Relaxed structures: Hf6NiGa2

In Hf6NiGa2, every Ni atom was replaced by Cu or Pd. Each began in the structure of Hf6NiGa2, and the atoms and the lattice relaxed within its symmetry.

Hf6NiGa2 (P-62m), relaxed in PBEsol (GPAW):
{"group": "P-62m", "cell": {"a": 7.681, "c": 3.313}, "sites": [["Ga", "2d", "1/3", "2/3", 0.5], ["Hf", "3f", 0, 0.4009, 0], ["Hf", "3g", 0, 0.7455, 0.5], ["Ni", "1a", 0, 0, 0]]}

Hf6NiGa2 (P-62m), relaxed in AM05 (VASP):
{"group": "P-62m", "cell": {"a": 7.65, "c": 3.303}, "sites": [["Ga", "2d", "1/3", "2/3", 0.5], ["Hf", "3f", 0, 0.4014, 0], ["Hf", "3g", 0, 0.7455, 0.5], ["Ni", "1a", 0, 0, 0]]}

Hf6NiGa2 (P-62m), relaxed in mBEEF (VASP):
{"group": "P-62m", "cell": {"a": 7.651, "c": 3.298}, "sites": [["Ga", "2d", "1/3", "2/3", 0.5], ["Hf", "3f", 0, 0.4022, 0], ["Hf", "3g", 0, 0.7468, 0.5], ["Ni", "1a", 0, 0, 0]]}

Hf6CuGa2 (P-62m), relaxed in PBEsol (GPAW):
{"group": "P-62m", "cell": {"a": 7.69, "c": 3.346}, "sites": [["Cu", "1a", 0, 0, 0], ["Ga", "2d", "1/3", "2/3", 0.5], ["Hf", "3f", 0, 0.3988, 0], ["Hf", "3g", 0, 0.7377, 0.5]]}

Hf6CuGa2 (P-62m), relaxed in AM05 (VASP):
{"group": "P-62m", "cell": {"a": 7.661, "c": 3.337}, "sites": [["Cu", "1a", 0, 0, 0], ["Ga", "2d", "1/3", "2/3", 0.5], ["Hf", "3f", 0, 0.3991, 0], ["Hf", "3g", 0, 0.7377, 0.5]]}

Hf6CuGa2 (P-62m), relaxed in mBEEF (VASP):
{"group": "P-62m", "cell": {"a": 7.658, "c": 3.337}, "sites": [["Cu", "1a", 0, 0, 0], ["Ga", "2d", "1/3", "2/3", 0.5], ["Hf", "3f", 0, 0.4, 0], ["Hf", "3g", 0, 0.7381, 0.5]]}

Hf6PdGa2 (P-62m), relaxed in r2SCAN (VASP):
{"group": "P-62m", "cell": {"a": 7.811, "c": 3.352}, "sites": [["Ga", "2d", "1/3", "2/3", 0.5], ["Hf", "3f", 0, 0.4014, 0], ["Hf", "3g", 0, 0.7328, 0.5], ["Pd", "1a", 0, 0, 0]]}

Hf6PdGa2 (P-62m), relaxed in PBEsol (GPAW):
{"group": "P-62m", "cell": {"a": 7.796, "c": 3.318}, "sites": [["Ga", "2d", "1/3", "2/3", 0.5], ["Hf", "3f", 0, 0.4001, 0], ["Hf", "3g", 0, 0.7308, 0.5], ["Pd", "1a", 0, 0, 0]]}

Hf6PdGa2 (P-62m), relaxed in AM05 (VASP):
{"group": "P-62m", "cell": {"a": 7.763, "c": 3.309}, "sites": [["Ga", "2d", "1/3", "2/3", 0.5], ["Hf", "3f", 0, 0.4005, 0], ["Hf", "3g", 0, 0.7311, 0.5], ["Pd", "1a", 0, 0, 0]]}

Hf6PdGa2 (P-62m), relaxed in mBEEF (VASP):
{"group": "P-62m", "cell": {"a": 7.779, "c": 3.305}, "sites": [["Ga", "2d", "1/3", "2/3", 0.5], ["Hf", "3f", 0, 0.4016, 0], ["Hf", "3g", 0, 0.7316, 0.5], ["Pd", "1a", 0, 0, 0]]}
